Zr4TiHfN6 (P3m1)

This crystal was built from Zr4TiNbN6 (P3m1; itself made from ZrN by substitution) by replacing Nb by Hf.

Method
r2SCAN: meta-GGA DFT (our DFT code), gave the structure
PBEsol: plane-wave DFT (our DFT code), relaxed for itself

Computing times, on virtual CPUs of a shared AMD EPYC server
Method | k-points | One run
r2SCAN (our DFT code) | 13×13×2 | 91 s on 1 CPU
r2SCAN (GPAW) | 13×13×2 | not given
PBEsol (our DFT code) | 13×13×2 | 50 s on 1 CPU
r2SCAN-L (VASP) | 13×13×2 | not given
MS2 (VASP) | 13×13×2 | not given
HSE06 (our DFT code) | 12×12×2 | 68 s on 6 CPUs
One run is the wall time to compute the 12-atom cell from scratch, at fixed geometry with those k-points, plus any analysis of its bands, orbitals and charges, which differs between methods.

The resistivity is only the part that phonons cause in a perfect, ordered crystal, by the Boltzmann equation with harmonic phonons and no thermal expansion. In tests, half of 74 compounds measured 1.1 to 2 times r2SCAN's value, or 1.2 to 2.1 times PBEsol's, in part from their defects. A quarter measured more, carbides often several times as much, and a few about a third less than was computed. Spin-orbit coupling is left out, and can matter with Hf: in tests with Ta, W, Re, Ir and Pt, leaving it out put the resistivity 4 to 36% low. The mean over directions is the inverse of the mean conductivity, and is near a polycrystal's value.

Structure
The crystal is trigonal (P3m1). Its primitive cell in POSCAR format:
Zr4TiHfN6
1.0
3.1989 0 0
-1.5995 2.7703 0
0 0 15.6691
N Ti Zr Hf
6 1 4 1
Direct
0 0 0.0015
0.3333 0.6667 0.1731
0.6667 0.3333 0.3428
0 0 0.4951
0.3333 0.6667 0.6568
0.6667 0.3333 0.8311
0.3333 0.6667 0.4163
0.6667 0.3333 0.0867
0 0 0.2587
0 0 0.746
0.3333 0.6667 0.9162
0.6667 0.3333 0.5756

Stability
At 0 K, PBEsol finds no imaginary vibration in a supercell of 600 atoms.

Properties
Formation energy (eV/atom): r2SCAN gives −1.917, PBEsol gives −1.905
Volume per atom (Å³): r2SCAN gives 11.57, PBEsol gives 11.33
Resistivity from phonons at 300 K (mean over directions), in μΩ cm: PBEsol gives 16.4
Bulk modulus (GPa): PBEsol gives 272

It has no band gap in r2SCAN, and the states at the Fermi level are mainly Zr d and Ti d. It has none in HSE06 either.